Trigonal Cd3Hg3S3TeSe2 from first principles

Cd3Hg3S3TeSe2 was derived from CdHgSSe (P3m1; itself made from CdS by substitution) by replacing 33.3% of the Se by Te in an ordered pattern.

How was it computed?
We optimised the atoms and lattice with plane-wave PBE in our DFT code, keeping the symmetry. We then ran the hybrid HSE06 (VASP) on the result. For comparison we relaxed it with the machine-learned potential PET-OMAD-S+D3(BJ).

Computing times, on virtual CPUs of a shared Intel Xeon (Granite Rapids) server
Method | k-points | One run
PBE (our DFT code) | 4×4×4 | 2.5 min on 1 CPU
r2SCAN (our DFT code) | 4×4×4 | 64 s on 1 CPU
HSE06 (VASP) | 2×2×2 | not given
PET-OMAD-S+D3(BJ) | n/a | 1 s on 1 CPU
One run is the wall time to compute the 12-atom cell from scratch, at fixed geometry with those k-points, plus any analysis of its bands, orbitals and charges, which differs between methods.

Spin-orbit coupling is left out of the properties listed below, though the crystal holds Hg and Te. The formation energy's elemental references include the S8 molecule.

Where are the atoms?
data_Cd3Hg3S3TeSe2
_symmetry_space_group_name_H-M 'P31m'
_symmetry_Int_Tables_number 157
_cell_length_a 7.535
_cell_length_b 7.535
_cell_length_c 7.137
_cell_angle_alpha 90
_cell_angle_beta 90
_cell_angle_gamma 120
loop_
_atom_site_label
_atom_site_fract_x
_atom_site_fract_y
_atom_site_fract_z
S1 0 0.3377 0.8815
Te1 0 0 0.3698
Se1 0.3333 0.6667 0.3711
Cd1 0 0 0.9685
Cd2 0.3333 0.6667 0.9916
Hg1 0 0.3463 0.5179

Hg has 1 S at 2.60, 2 Se at 2.68 and 1 Te at 2.82 Å.

What is known of its stability?
At 0 K, PBE finds no imaginary vibration at the zone centre.

What does the calculation predict?
Property | PBE | HSE06 | PET-OMAD-S+D3(BJ)
Band gap (eV) | 0.00 | 0.61 | n/a
Formation energy (eV/atom) | −0.383 | n/a | −0.343
Volume per atom (Å³) | 29.24 | n/a | 26.70
Bulk modulus (GPa) | n/a | n/a | 57

It has no band gap in PBE.